Relaxed structures: Bi2RuFeO6

In Bi2RuFeO6, one Ru atom in 4 was replaced by Co, Cd or Pt. All runs used one cell of 40 atoms, in which the atoms and the lattice relaxed.

Co substituting for Ru in Bi2RuFeO6 (R3), 1 in 4, spin-polarized, not the ground state, relaxed in PBE:
{"group": "R3", "cell": {"a": 11.305, "c": 14.006}, "sites": [["Bi", "3a", 0, 0, 0.4985], ["Bi", "3a", 0, 0, 0.9979], ["Bi", "9b", 0.0017, 0.4971, 0.5064], ["Bi", "9b", 0.0095, 0.5046, 0.0007], ["Co", "3a", 0, 0, 0.2738], ["Fe", "3a", 0, 0, 0.7707], ["Fe", "9b", 0.0024, 0.5023, 0.7765], ["O", "9b", 0.0445, 0.6759, 0.2175], ["O", "9b", 0.0464, 0.8706, 0.7131], ["O", "9b", 0.048, 0.1811, 0.2118], ["O", "9b", 0.0503, 0.3735, 0.7117], ["O", "9b", 0.1262, 0.456, 0.2156], ["O", "9b", 0.1281, 0.6773, 0.7126], ["O", "9b", 0.1586, 0.0392, 0.881], ["O", "9b", 0.1627, 0.1197, 0.3809], ["Ru", "9b", 0.0019, 0.5025, 0.2868]]}

Cd substituting for Ru in Bi2RuFeO6 (R3), 1 in 4, spin-polarized, not the ground state, relaxed in PBE (doubtful):
{"group": "R3", "cell": {"a": 11.42, "c": 14.228}, "sites": [["Bi", "3a", 0, 0, 0.497], ["Bi", "3a", 0, 0, 0.992], ["Bi", "9b", 0.0024, 0.5006, 0.9979], ["Bi", "9b", 0.008, 0.4962, 0.5041], ["Cd", "3a", 0, 0, 0.2669], ["Fe", "3a", 0, 0, 0.7677], ["Fe", "9b", 0.0057, 0.5067, 0.7726], ["O", "9b", 0.0033, 0.205, 0.5546], ["O", "9b", 0.0424, 0.6751, 0.2208], ["O", "9b", 0.0467, 0.8697, 0.7148], ["O", "9b", 0.0501, 0.3713, 0.7125], ["O", "9b", 0.0516, 0.1994, 0.2085], ["O", "9b", 0.1321, 0.6784, 0.7127], ["O", "9b", 0.161, 0.0414, 0.8804], ["O", "9b", 0.1679, 0.1256, 0.3859], ["Ru", "9b", 0.0022, 0.5045, 0.2888]]}

Pt substituting for Ru in Bi2RuFeO6 (R3), 1 in 4, spin-polarized, not the ground state, relaxed in PBE:
{"group": "R3", "cell": {"a": 11.345, "c": 13.914}, "sites": [["Bi", "3a", 0, 0, 0.0003], ["Bi", "3a", 0, 0, 0.5116], ["Bi", "9b", 0.0025, 0.5047, 0.5055], ["Bi", "9b", 0.1673, 0.3363, 0.3341], ["Fe", "3a", 0, 0, 0.7757], ["Fe", "9b", 0.0015, 0.4985, 0.7748], ["O", "9b", 0.0423, 0.1757, 0.2157], ["O", "9b", 0.0454, 0.676, 0.2145], ["O", "9b", 0.0483, 0.3755, 0.7089], ["O", "9b", 0.0505, 0.8764, 0.7103], ["O", "9b", 0.1247, 0.6731, 0.7111], ["O", "9b", 0.1287, 0.4515, 0.212], ["O", "9b", 0.1543, 0.1222, 0.3818], ["O", "9b", 0.1566, 0.0369, 0.8808], ["Pt", "3a", 0, 0, 0.289], ["Ru", "9b", 0.1664, 0.3345, 0.6197]]}
